Relaxed structures: Cu2HgSnS4

In Cu2HgSnS4, every S atom was replaced by O or Se. Each began in the structure of Cu2HgSnS4, and the atoms and the lattice relaxed within its symmetry.

Cu2HgSnSe4 (I-42m), held on the lattice of Cu2HgSnS4, relaxed in PBEsol (VASP):
{"group": "I-42m", "cell": {"a": 5.541, "c": 10.884}, "sites": [["Cu", "4d", 0, 0.5, 0.25], ["Hg", "2a", 0, 0, 0], ["Se", "8i", 0.2458, 0.2458, 0.3554], ["Sn", "2b", 0, 0, 0.5]]}
